Relaxed structures: Pb4Cd2Se5Te

In Pb4Cd2Se5Te, every Cd atom was replaced by Mg, Zn or Hg. Each began in the structure of Pb4Cd2Se5Te, and the atoms and the lattice relaxed within its symmetry.

Pb4Cd2Se5Te (P-3m1), relaxed in r2SCAN (our DFT code):
{"group": "P-3m1", "cell": {"a": 4.297, "c": 21.049}, "sites": [["Cd", "2d", "1/3", "2/3", 0.417], ["Pb", "2c", 0, 0, 0.2586], ["Pb", "2d", "1/3", "2/3", 0.9138], ["Se", "1a", 0, 0, 0], ["Se", "2d", "1/3", "2/3", 0.1723], ["Se", "2d", "1/3", "2/3", 0.6547], ["Te", "1b", 0, 0, 0.5]]}

Pb4Cd2Se5Te (P-3m1), relaxed in PBEsol (our DFT code):
{"group": "P-3m1", "cell": {"a": 4.248, "c": 20.756}, "sites": [["Cd", "2d", "1/3", "2/3", 0.4171], ["Pb", "2c", 0, 0, 0.2591], ["Pb", "2d", "1/3", "2/3", 0.9136], ["Se", "1a", 0, 0, 0], ["Se", "2d", "1/3", "2/3", 0.1727], ["Se", "2d", "1/3", "2/3", 0.654], ["Te", "1b", 0, 0, 0.5]]}

Pb4Cd2Se5Te (P-3m1), relaxed in rVV10 (VASP):
{"group": "P-3m1", "cell": {"a": 4.356, "c": 21.306}, "sites": [["Cd", "2d", "1/3", "2/3", 0.4164], ["Pb", "2c", 0, 0, 0.2579], ["Pb", "2d", "1/3", "2/3", 0.914], ["Se", "1a", 0, 0, 0], ["Se", "2d", "1/3", "2/3", 0.1719], ["Se", "2d", "1/3", "2/3", 0.6556], ["Te", "1b", 0, 0, 0.5]]}

Pb4Cd2Se5Te (P-3m1), relaxed in vdW-DF3-opt2 (Quantum ESPRESSO):
{"group": "P-3m1", "cell": {"a": 4.291, "c": 20.966}, "sites": [["Cd", "2d", "1/3", "2/3", 0.4168], ["Pb", "2c", 0, 0, 0.2585], ["Pb", "2d", "1/3", "2/3", 0.9138], ["Se", "1a", 0, 0, 0], ["Se", "2d", "1/3", "2/3", 0.1723], ["Se", "2d", "1/3", "2/3", 0.6549], ["Te", "1b", 0, 0, 0.5]]}

Pb4Cd2Se5Te (P-3m1), relaxed in r2SCAN+SOC (our DFT code):
{"group": "P-3m1", "cell": {"a": 4.291, "c": 21.04}, "sites": [["Cd", "2d", "1/3", "2/3", 0.4166], ["Pb", "2c", 0, 0, 0.2582], ["Pb", "2d", "1/3", "2/3", 0.9139], ["Se", "1a", 0, 0, 0], ["Se", "2d", "1/3", "2/3", 0.1722], ["Se", "2d", "1/3", "2/3", 0.6546], ["Te", "1b", 0, 0, 0.5]]}

Pb4Cd2Se5Te (P-3m1), relaxed in B3LYP (our DFT code):
{"group": "P-3m1", "cell": {"a": 4.379, "c": 21.44}, "sites": [["Cd", "2d", "1/3", "2/3", 0.4169], ["Pb", "2c", 0, 0, 0.258], ["Pb", "2d", "1/3", "2/3", 0.914], ["Se", "1a", 0, 0, 0], ["Se", "2d", "1/3", "2/3", 0.1719], ["Se", "2d", "1/3", "2/3", 0.6554], ["Te", "1b", 0, 0, 0.5]]}

Pb4Cd2Se5Te (P-3m1), relaxed in LDA (CP2K):
{"group": "P-3m1", "cell": {"a": 4.199, "c": 20.463}, "sites": [["Cd", "2d", "1/3", "2/3", 0.4158], ["Pb", "2c", 0, 0, 0.2572], ["Pb", "2d", "1/3", "2/3", 0.9142], ["Se", "1a", 0, 0, 0], ["Se", "2d", "1/3", "2/3", 0.1714], ["Se", "2d", "1/3", "2/3", 0.6565], ["Te", "1b", 0, 0, 0.5]]}

Pb4Mg2Se5Te (P-3m1), relaxed in PBEsol (our DFT code):
{"group": "P-3m1", "cell": {"a": 4.21, "c": 20.806}, "sites": [["Mg", "2d", "1/3", "2/3", 0.4181], ["Pb", "2c", 0, 0, 0.2609], ["Pb", "2d", "1/3", "2/3", 0.913], ["Se", "1a", 0, 0, 0], ["Se", "2d", "1/3", "2/3", 0.174], ["Se", "2d", "1/3", "2/3", 0.6494], ["Te", "1b", 0, 0, 0.5]]}

Pb4Mg2Se5Te (P-3m1), relaxed in vdW-DF3-opt2 (Quantum ESPRESSO):
{"group": "P-3m1", "cell": {"a": 4.239, "c": 21.007}, "sites": [["Mg", "2d", "1/3", "2/3", 0.4183], ["Pb", "2c", 0, 0, 0.2612], ["Pb", "2d", "1/3", "2/3", 0.9129], ["Se", "1a", 0, 0, 0], ["Se", "2d", "1/3", "2/3", 0.1743], ["Se", "2d", "1/3", "2/3", 0.6487], ["Te", "1b", 0, 0, 0.5]]}

Pb4Mg2Se5Te (P-3m1), relaxed in r2SCAN+SOC (our DFT code):
{"group": "P-3m1", "cell": {"a": 4.241, "c": 21.069}, "sites": [["Mg", "2d", "1/3", "2/3", 0.4184], ["Pb", "2c", 0, 0, 0.2608], ["Pb", "2d", "1/3", "2/3", 0.9131], ["Se", "1a", 0, 0, 0], ["Se", "2d", "1/3", "2/3", 0.1741], ["Se", "2d", "1/3", "2/3", 0.6488], ["Te", "1b", 0, 0, 0.5]]}

Pb4Mg2Se5Te (P-3m1), relaxed in B3LYP (our DFT code):
{"group": "P-3m1", "cell": {"a": 4.318, "c": 21.387}, "sites": [["Mg", "2d", "1/3", "2/3", 0.4193], ["Pb", "2c", 0, 0, 0.2617], ["Pb", "2d", "1/3", "2/3", 0.9128], ["Se", "1a", 0, 0, 0], ["Se", "2d", "1/3", "2/3", 0.1746], ["Se", "2d", "1/3", "2/3", 0.6483], ["Te", "1b", 0, 0, 0.5]]}

Pb4Mg2Se5Te (P-3m1), relaxed in LDA (CP2K):
{"group": "P-3m1", "cell": {"a": 4.17, "c": 20.515}, "sites": [["Mg", "2d", "1/3", "2/3", 0.4165], ["Pb", "2c", 0, 0, 0.2584], ["Pb", "2d", "1/3", "2/3", 0.9138], ["Se", "1a", 0, 0, 0], ["Se", "2d", "1/3", "2/3", 0.1724], ["Se", "2d", "1/3", "2/3", 0.6528], ["Te", "1b", 0, 0, 0.5]]}

Pb4Zn2Se5Te (P-3m1), unstable to distortion according to a learned potential, relaxed in PBEsol (our DFT code):
{"group": "P-3m1", "cell": {"a": 4.145, "c": 20.593}, "sites": [["Pb", "2c", 0, 0, 0.2679], ["Pb", "2d", "1/3", "2/3", 0.9106], ["Se", "1a", 0, 0, 0], ["Se", "2d", "1/3", "2/3", 0.1786], ["Se", "2d", "1/3", "2/3", 0.6417], ["Te", "1b", 0, 0, 0.5], ["Zn", "2d", "1/3", "2/3", 0.4224]]}

Pb4Zn2Se5Te (P-3m1), unstable to distortion according to a learned potential, relaxed in vdW-DF3-opt2 (Quantum ESPRESSO):
{"group": "P-3m1", "cell": {"a": 4.186, "c": 20.779}, "sites": [["Pb", "2c", 0, 0, 0.2674], ["Pb", "2d", "1/3", "2/3", 0.9108], ["Se", "1a", 0, 0, 0], ["Se", "2d", "1/3", "2/3", 0.1782], ["Se", "2d", "1/3", "2/3", 0.6427], ["Te", "1b", 0, 0, 0.5], ["Zn", "2d", "1/3", "2/3", 0.4224]]}

Pb4Zn2Se5Te (P-3m1), unstable to distortion according to a learned potential, relaxed in r2SCAN+SOC (our DFT code):
{"group": "P-3m1", "cell": {"a": 4.183, "c": 20.883}, "sites": [["Pb", "2c", 0, 0, 0.2668], ["Pb", "2d", "1/3", "2/3", 0.911], ["Se", "1a", 0, 0, 0], ["Se", "2d", "1/3", "2/3", 0.178], ["Se", "2d", "1/3", "2/3", 0.6425], ["Te", "1b", 0, 0, 0.5], ["Zn", "2d", "1/3", "2/3", 0.4219]]}

Pb4Zn2Se5Te (P-3m1), unstable to distortion according to a learned potential, relaxed in HSE06 (our DFT code):
{"group": "P-3m1", "cell": {"a": 4.198, "c": 20.813}, "sites": [["Pb", "2c", 0, 0, 0.2667], ["Pb", "2d", "1/3", "2/3", 0.9111], ["Se", "1a", 0, 0, 0], ["Se", "2d", "1/3", "2/3", 0.1778], ["Se", "2d", "1/3", "2/3", 0.6433], ["Te", "1b", 0, 0, 0.5], ["Zn", "2d", "1/3", "2/3", 0.4219]]}

Pb4Zn2Se5Te (P-3m1), unstable to distortion according to a learned potential, relaxed in LDA (CP2K):
{"group": "P-3m1", "cell": {"a": 4.098, "c": 20.267}, "sites": [["Pb", "2c", 0, 0, 0.2662], ["Pb", "2d", "1/3", "2/3", 0.9112], ["Se", "1a", 0, 0, 0], ["Se", "2d", "1/3", "2/3", 0.1775], ["Se", "2d", "1/3", "2/3", 0.6438], ["Te", "1b", 0, 0, 0.5], ["Zn", "2d", "1/3", "2/3", 0.4214]]}

Pb4Hg2Se5Te (P-3m1), unstable to distortion according to a learned potential, relaxed in PBEsol (our DFT code):
{"group": "P-3m1", "cell": {"a": 4.265, "c": 20.68}, "sites": [["Hg", "2d", "1/3", "2/3", 0.4181], ["Pb", "2c", 0, 0, 0.2591], ["Pb", "2d", "1/3", "2/3", 0.9136], ["Se", "1a", 0, 0, 0], ["Se", "2d", "1/3", "2/3", 0.1723], ["Se", "2d", "1/3", "2/3", 0.6567], ["Te", "1b", 0, 0, 0.5]]}

Pb4Hg2Se5Te (P-3m1), unstable to distortion according to a learned potential, relaxed in rVV10 (VASP):
{"group": "P-3m1", "cell": {"a": 4.383, "c": 21.269}, "sites": [["Hg", "2d", "1/3", "2/3", 0.417], ["Pb", "2c", 0, 0, 0.2572], ["Pb", "2d", "1/3", "2/3", 0.9143], ["Se", "1a", 0, 0, 0], ["Se", "2d", "1/3", "2/3", 0.1709], ["Se", "2d", "1/3", "2/3", 0.6597], ["Te", "1b", 0, 0, 0.5]]}

Pb4Hg2Se5Te (P-3m1), unstable to distortion according to a learned potential, relaxed in vdW-DF3-opt2 (Quantum ESPRESSO):
{"group": "P-3m1", "cell": {"a": 4.312, "c": 20.9}, "sites": [["Hg", "2d", "1/3", "2/3", 0.4177], ["Pb", "2c", 0, 0, 0.2583], ["Pb", "2d", "1/3", "2/3", 0.9139], ["Se", "1a", 0, 0, 0], ["Se", "2d", "1/3", "2/3", 0.1716], ["Se", "2d", "1/3", "2/3", 0.6583], ["Te", "1b", 0, 0, 0.5]]}

Pb4Hg2Se5Te (P-3m1), unstable to distortion according to a learned potential, relaxed in r2SCAN+SOC (our DFT code):
{"group": "P-3m1", "cell": {"a": 4.307, "c": 20.939}, "sites": [["Hg", "2d", "1/3", "2/3", 0.4179], ["Pb", "2c", 0, 0, 0.2586], ["Pb", "2d", "1/3", "2/3", 0.9138], ["Se", "1a", 0, 0, 0], ["Se", "2d", "1/3", "2/3", 0.172], ["Se", "2d", "1/3", "2/3", 0.657], ["Te", "1b", 0, 0, 0.5]]}

Pb4Hg2Se5Te (P-3m1), unstable to distortion according to a learned potential, relaxed in HSE06 (our DFT code):
{"group": "P-3m1", "cell": {"a": 4.311, "c": 20.916}, "sites": [["Hg", "2d", "1/3", "2/3", 0.4179], ["Pb", "2c", 0, 0, 0.2589], ["Pb", "2d", "1/3", "2/3", 0.9137], ["Se", "1a", 0, 0, 0], ["Se", "2d", "1/3", "2/3", 0.1721], ["Se", "2d", "1/3", "2/3", 0.6569], ["Te", "1b", 0, 0, 0.5]]}

Pb4Hg2Se5Te (P-3m1), unstable to distortion according to a learned potential, relaxed in LDA (CP2K):
{"group": "P-3m1", "cell": {"a": 4.214, "c": 20.388}, "sites": [["Hg", "2d", "1/3", "2/3", 0.4166], ["Pb", "2c", 0, 0, 0.2573], ["Pb", "2d", "1/3", "2/3", 0.9142], ["Se", "1a", 0, 0, 0], ["Se", "2d", "1/3", "2/3", 0.1711], ["Se", "2d", "1/3", "2/3", 0.659], ["Te", "1b", 0, 0, 0.5]]}

Pb4Mg2Se5Te (P-3m1), held on the lattice of Pb4Cd2Se5Te, relaxed in r2SCAN (our DFT code):
{"group": "P-3m1", "cell": {"a": 4.297, "c": 21.056}, "sites": [["Mg", "2d", "1/3", "2/3", 0.4185], ["Pb", "2c", 0, 0, 0.2608], ["Pb", "2d", "1/3", "2/3", 0.9131], ["Se", "1a", 0, 0, 0], ["Se", "2d", "1/3", "2/3", 0.174], ["Se", "2d", "1/3", "2/3", 0.6495], ["Te", "1b", 0, 0, 0.5]]}

Pb4Mg2Se5Te (P-3m1), held on the lattice of Pb4Cd2Se5Te, relaxed in PBEsol (our DFT code):
{"group": "P-3m1", "cell": {"a": 4.248, "c": 20.767}, "sites": [["Mg", "2d", "1/3", "2/3", 0.4179], ["Pb", "2c", 0, 0, 0.2606], ["Pb", "2d", "1/3", "2/3", 0.9131], ["Se", "1a", 0, 0, 0], ["Se", "2d", "1/3", "2/3", 0.1739], ["Se", "2d", "1/3", "2/3", 0.6497], ["Te", "1b", 0, 0, 0.5]]}

Pb4Mg2Se5Te (P-3m1), held on the lattice of Pb4Cd2Se5Te, relaxed in vdW-DF3-opt2 (Quantum ESPRESSO):
{"group": "P-3m1", "cell": {"a": 4.291, "c": 20.976}, "sites": [["Mg", "2d", "1/3", "2/3", 0.4181], ["Pb", "2c", 0, 0, 0.2607], ["Pb", "2d", "1/3", "2/3", 0.9131], ["Se", "1a", 0, 0, 0], ["Se", "2d", "1/3", "2/3", 0.174], ["Se", "2d", "1/3", "2/3", 0.6492], ["Te", "1b", 0, 0, 0.5]]}

Pb4Mg2Se5Te (P-3m1), held on the lattice of Pb4Cd2Se5Te, relaxed in r2SCAN+SOC (our DFT code):
{"group": "P-3m1", "cell": {"a": 4.292, "c": 21.049}, "sites": [["Mg", "2d", "1/3", "2/3", 0.4182], ["Pb", "2c", 0, 0, 0.2604], ["Pb", "2d", "1/3", "2/3", 0.9132], ["Se", "1a", 0, 0, 0], ["Se", "2d", "1/3", "2/3", 0.1739], ["Se", "2d", "1/3", "2/3", 0.6493], ["Te", "1b", 0, 0, 0.5]]}

Pb4Mg2Se5Te (P-3m1), held on the lattice of Pb4Cd2Se5Te, relaxed in HSE06 (our DFT code):
{"group": "P-3m1", "cell": {"a": 4.295, "c": 21.02}, "sites": [["Mg", "2d", "1/3", "2/3", 0.4186], ["Pb", "2c", 0, 0, 0.2611], ["Pb", "2d", "1/3", "2/3", 0.9129], ["Se", "1a", 0, 0, 0], ["Se", "2d", "1/3", "2/3", 0.1742], ["Se", "2d", "1/3", "2/3", 0.6493], ["Te", "1b", 0, 0, 0.5]]}

Pb4Mg2Se5Te (P-3m1), held on the lattice of Pb4Cd2Se5Te, relaxed in LDA (CP2K):
{"group": "P-3m1", "cell": {"a": 4.199, "c": 20.475}, "sites": [["Mg", "2d", "1/3", "2/3", 0.4162], ["Pb", "2c", 0, 0, 0.258], ["Pb", "2d", "1/3", "2/3", 0.9139], ["Se", "1a", 0, 0, 0], ["Se", "2d", "1/3", "2/3", 0.1722], ["Se", "2d", "1/3", "2/3", 0.6533], ["Te", "1b", 0, 0, 0.5]]}
